Relaxed structures: KBr

One point defect at a time was put into KBr: K vacancy; H interstitial. The perfect cell has 32 atoms. Its lattice was held, and the atoms relaxed.

KBr (Pm-3m), relaxed in r2SCAN (VASP):
{"group": "Pm-3m", "cell": {"a": 3.975}, "sites": [["Br", "1b", 0.5, 0.5, 0.5], ["K", "1a", 0, 0, 0]]}

A neutral K vacancy in KBr (Pm-3m), 32-atom cell, relaxed in r2SCAN (VASP):
{"group": "Fm-3m", "cell": {"a": 15.901}, "sites": [["Br", "32f", 0.124, 0.124, 0.376], ["Br", "32f", 0.1289, 0.1289, 0.1289], ["K", "4b", 0, 0, 0.5], ["K", "8c", 0.25, 0.25, 0.25], ["K", "24d", 0, 0.25, 0.25], ["K", "24e", 0, 0, 0.236]]}

A neutral K vacancy in KBr (Pm-3m), 32-atom cell, relaxed in PBEsol (Quantum ESPRESSO):
{"group": "Fm-3m", "cell": {"a": 15.683}, "sites": [["Br", "32f", 0.124, 0.124, 0.376], ["Br", "32f", 0.129, 0.129, 0.129], ["K", "4b", 0, 0, 0.5], ["K", "8c", 0.25, 0.25, 0.25], ["K", "24d", 0, 0.25, 0.25], ["K", "24e", 0, 0, 0.2359]]}

A neutral H interstitial in KBr (Pm-3m), 32-atom cell, spin-polarized, relaxed in r2SCAN (VASP):
{"group": "Fmm2", "cell": {"a": 15.901, "b": 15.901, "c": 15.901}, "sites": [["Br", "8d", 0.1218, 0, 0.2506], ["Br", "8d", 0.1248, 0, 0.5018], ["Br", "8d", 0.1248, 0, 0.001], ["Br", "8d", 0.1397, 0, 0.7568], ["Br", "16e", 0.1247, 0.2494, 0.7482], ["Br", "16e", 0.1251, 0.2485, 0.9978], ["H", "4a", 0, 0, 0.7042], ["K", "8c", 0, 0.1233, 0.1239], ["K", "8c", 0, 0.1235, 0.8715], ["K", "8c", 0, 0.1252, 0.3728], ["K", "8c", 0, 0.1328, 0.617], ["K", "16e", 0.247, 0.1259, 0.3767], ["K", "16e", 0.2486, 0.1249, 0.1254]]}

A neutral H interstitial in KBr (Pm-3m), 32-atom cell, spin-polarized, relaxed in PBEsol (Quantum ESPRESSO):
{"group": "Fmm2", "cell": {"a": 15.683, "b": 15.683, "c": 15.683}, "sites": [["Br", "8d", 0.1221, 0, 0.2502], ["Br", "8d", 0.1247, 0, 0.0005], ["Br", "8d", 0.125, 0, 0.5014], ["Br", "8d", 0.1402, 0, 0.7562], ["Br", "16e", 0.1247, 0.2493, 0.7482], ["Br", "16e", 0.125, 0.2487, 0.9979], ["H", "4a", 0, 0, 0.7097], ["K", "8c", 0, 0.1236, 0.8712], ["K", "8c", 0, 0.1236, 0.1237], ["K", "8c", 0, 0.1251, 0.3727], ["K", "8c", 0, 0.1312, 0.6174], ["K", "16e", 0.2469, 0.1261, 0.3767], ["K", "16e", 0.2483, 0.1252, 0.1251]]}
